Relaxed structures: WTi4C5

A uniaxial stress strained WTi4C5 along [0001]. Positive strain is tensile. Indices refer to the conventional cell of the ordered crystal (R-3m). On the cubic axes of the simpler crystal in which Ti and W aren't told apart, [0001] is of the type <111>. The atoms and the rest of the lattice relaxed, so that the only stress is the imposed one.

WTi4C5 (R-3m), +1.2% uniaxial strain along [0001], relaxed in PBE (VASP):
{"group": "R-3m", "cell": {"a": 3.057, "c": 38.178}, "sites": [["C", "3a", 0, 0, 0], ["C", "6c", 0, 0, 0.2001], ["C", "6c", 0, 0, 0.4], ["Ti", "6c", 0, 0, 0.0992], ["Ti", "6c", 0, 0, 0.3003], ["W", "3b", 0, 0, 0.5]]}

WTi4C5 (R-3m), +2.4% uniaxial strain along [0001], relaxed in PBE (VASP):
{"group": "R-3m", "cell": {"a": 3.049, "c": 38.63}, "sites": [["C", "3a", 0, 0, 0], ["C", "6c", 0, 0, 0.2], ["C", "6c", 0, 0, 0.4001], ["Ti", "6c", 0, 0, 0.0992], ["Ti", "6c", 0, 0, 0.3003], ["W", "3b", 0, 0, 0.5]]}

WTi4C5 (R-3m), +3.6% uniaxial strain along [0001], relaxed in PBE (VASP):
{"group": "R-3m", "cell": {"a": 3.042, "c": 39.083}, "sites": [["C", "3a", 0, 0, 0], ["C", "6c", 0, 0, 0.2], ["C", "6c", 0, 0, 0.4001], ["Ti", "6c", 0, 0, 0.0992], ["Ti", "6c", 0, 0, 0.3004], ["W", "3b", 0, 0, 0.5]]}

WTi4C5 (R-3m), +3.6% uniaxial strain along [0001], other dimensions held, relaxed in PBE (VASP):
{"group": "R-3m", "cell": {"a": 3.065, "c": 39.083}, "sites": [["C", "3a", 0, 0, 0], ["C", "6c", 0, 0, 0.1999], ["C", "6c", 0, 0, 0.4001], ["Ti", "6c", 0, 0, 0.0993], ["Ti", "6c", 0, 0, 0.3003], ["W", "3b", 0, 0, 0.5]]}
